Relaxed structures: Ni4Au3

Films of Ni4Au3 were cut with (001) or (101) faces. Each has the bulk's composition, and bare surfaces. Indices refer to the conventional cell of the ordered crystal (I4/mmm). On the tetragonal axes of the simpler crystal in which Ni and Au aren't told apart, (001) is of the type {001} and (101) is of the type {701}. The in-plane lattice was held at the bulk's, and all atoms relaxed.

Ni4Au3 (I4/mmm), spin-polarized, relaxed in r2SCAN:
{"group": "I4/mmm", "cell": {"a": 2.778, "c": 24.659}, "sites": [["Au", "2a", 0, 0, 0], ["Au", "4e", 0, 0, 0.296], ["Ni", "4e", 0, 0, 0.1298], ["Ni", "4e", 0, 0, 0.4255]]}

The (001) surface of Ni4Au3 (I4/mmm), 12.1 Å film, spin-polarized, relaxed in r2SCAN:
7
Lattice="2.778 0 0 0 2.778 0 0 0 22.9335" pbc="T T F"
Au 0 0 6.445
Ni 1.389 1.389 8.248
Ni 0 0 9.632
Au 1.389 1.389 11.467
Ni 0 0 13.302
Ni 1.389 1.389 14.685
Au 0 0 16.489

The (001) surface of Ni4Au3 (I4/mmm), 12.1 Å film, spin-polarized, relaxed in PBEsol:
7
Lattice="2.7666 0 0 0 2.7666 0 0 0 22.9335" pbc="T T F"
Au 0 0 6.519
Ni 1.383 1.383 8.295
Ni 0 0 9.67
Au 1.383 1.383 11.467
Ni 0 0 13.264
Ni 1.383 1.383 14.639
Au 0 0 16.414

The (101) surface of Ni4Au3 (I4/mmm), 8.2 Å film, spin-polarized, relaxed in r2SCAN:
21
Lattice="2.778 0 0 -1.389 12.4057 0 0 0 20.8364" pbc="T T F"
Au 1.389 4.452 6.807
Au 1.389 11.464 7.011
Ni 1.389 1.215 7.274
Ni 1.389 8.831 7.401
Au 0 6.7 7.93
Ni 0 2.85 8.303
Ni 0 10.177 8.815
Ni 1.389 1.442 9.593
Ni 1.389 8.395 9.686
Au 1.389 4.531 9.785
Au 1.389 11.769 10.418
Au 0 6.602 11.052
Ni 0 2.737 11.151
Ni 0 9.69 11.243
Ni 1.389 0.956 12.022
Ni 1.389 8.283 12.533
Au 1.389 4.433 12.906
Ni 0 2.301 13.435
Ni 0 9.918 13.563
Au 1.389 12.075 13.825
Au 0 6.681 14.029

The (101) surface of Ni4Au3 (I4/mmm), 8.2 Å film, spin-polarized, relaxed in PBEsol:
21
Lattice="2.7666 0 0 -1.3833 12.2103 0 0 0 20.8364" pbc="T T F"
Au 1.383 4.446 6.786
Ni 1.383 1.562 6.958
Ni 1.383 8.81 7.528
Au 1.383 11.648 7.503
Au 0 6.684 8.069
Ni 0 2.883 8.313
Ni 0 9.967 8.98
Ni 1.383 1.295 9.357
Au 1.383 4.563 9.678
Ni 1.383 8.265 9.931
Au 1.383 11.584 10.418
Ni 0 2.692 10.905
Au 0 6.394 11.158
Ni 0 9.662 11.48
Ni 1.383 0.991 11.857
Ni 1.383 8.075 12.523
Au 1.383 4.274 12.767
Ni 0 2.147 13.308
Au 1.383 11.52 13.334
Ni 0 9.395 13.878
Au 0 6.511 14.051
